Relaxed structures: NbMo2CN2

In NbMo2CN2, every Mo atom was replaced by Ti, V or Ru. Each began in the structure of NbMo2CN2, and the atoms and the lattice relaxed within its symmetry.

NbMo2CN2 (Amm2), relaxed in PBEsol:
{"group": "Amm2", "cell": {"a": 2.814, "b": 2.895, "c": 15.041}, "sites": [["C", "2b", 0.5, 0, 0.7775], ["Mo", "2a", 0, 0, 0.3321], ["Mo", "2a", 0, 0, 0.6679], ["N", "2b", 0.5, 0, 0.1125], ["N", "2b", 0.5, 0, 0.4434], ["Nb", "2a", 0, 0, 0.9999]]}

NbTi2CN2 (Amm2), relaxed in r2SCAN:
{"group": "Amm2", "cell": {"a": 2.75, "b": 2.958, "c": 15.426}, "sites": [["C", "2b", 0.5, 0, 0.7765], ["N", "2b", 0.5, 0, 0.1126], ["N", "2b", 0.5, 0, 0.4441], ["Nb", "2a", 0, 0, 0.003], ["Ti", "2a", 0, 0, 0.3326], ["Ti", "2a", 0, 0, 0.6645]]}

NbTi2CN2 (Amm2), relaxed in PBEsol:
{"group": "Amm2", "cell": {"a": 2.74, "b": 2.933, "c": 15.287}, "sites": [["C", "2b", 0.5, 0, 0.7763], ["N", "2b", 0.5, 0, 0.1122], ["N", "2b", 0.5, 0, 0.4444], ["Nb", "2a", 0, 0, 0.0022], ["Ti", "2a", 0, 0, 0.3329], ["Ti", "2a", 0, 0, 0.6653]]}

NbV2CN2 (Amm2), relaxed in r2SCAN:
{"group": "Amm2", "cell": {"a": 2.729, "b": 2.849, "c": 14.714}, "sites": [["C", "2b", 0.5, 0, 0.7771], ["N", "2b", 0.5, 0, 0.1157], ["N", "2b", 0.5, 0, 0.4403], ["Nb", "2a", 0, 0, 0.0008], ["V", "2a", 0, 0, 0.3291], ["V", "2a", 0, 0, 0.6702]]}

NbV2CN2 (Amm2), relaxed in PBEsol:
{"group": "Amm2", "cell": {"a": 2.717, "b": 2.828, "c": 14.606}, "sites": [["C", "2b", 0.5, 0, 0.7772], ["N", "2b", 0.5, 0, 0.1162], ["N", "2b", 0.5, 0, 0.4397], ["Nb", "2a", 0, 0, 0.0006], ["V", "2a", 0, 0, 0.3295], ["V", "2a", 0, 0, 0.67]]}

NbRu2CN2 (Amm2), unstable to distortion according to a learned potential, relaxed in PBEsol:
{"group": "Amm2", "cell": {"a": 2.81, "b": 2.878, "c": 14.825}, "sites": [["C", "2b", 0.5, 0, 0.772], ["N", "2b", 0.5, 0, 0.1133], ["N", "2b", 0.5, 0, 0.453], ["Nb", "2a", 0, 0, 0.0026], ["Ru", "2a", 0, 0, 0.328], ["Ru", "2a", 0, 0, 0.6645]]}

NbV2CN2 (Amm2), held on the lattice of NbMo2CN2, relaxed in r2SCAN:
{"group": "Amm2", "cell": {"a": 2.831, "b": 2.913, "c": 15.132}, "sites": [["C", "2b", 0.5, 0, 0.7766], ["N", "2b", 0.5, 0, 0.1142], ["N", "2b", 0.5, 0, 0.4425], ["Nb", "2a", 0, 0, 0.0013], ["V", "2a", 0, 0, 0.3284], ["V", "2a", 0, 0, 0.6703]]}

NbV2CN2 (Amm2), held on the lattice of NbMo2CN2, relaxed in PBEsol:
{"group": "Amm2", "cell": {"a": 2.814, "b": 2.895, "c": 15.041}, "sites": [["C", "2b", 0.5, 0, 0.7767], ["N", "2b", 0.5, 0, 0.1148], ["N", "2b", 0.5, 0, 0.4417], ["Nb", "2a", 0, 0, 0.0009], ["V", "2a", 0, 0, 0.3292], ["V", "2a", 0, 0, 0.6701]]}
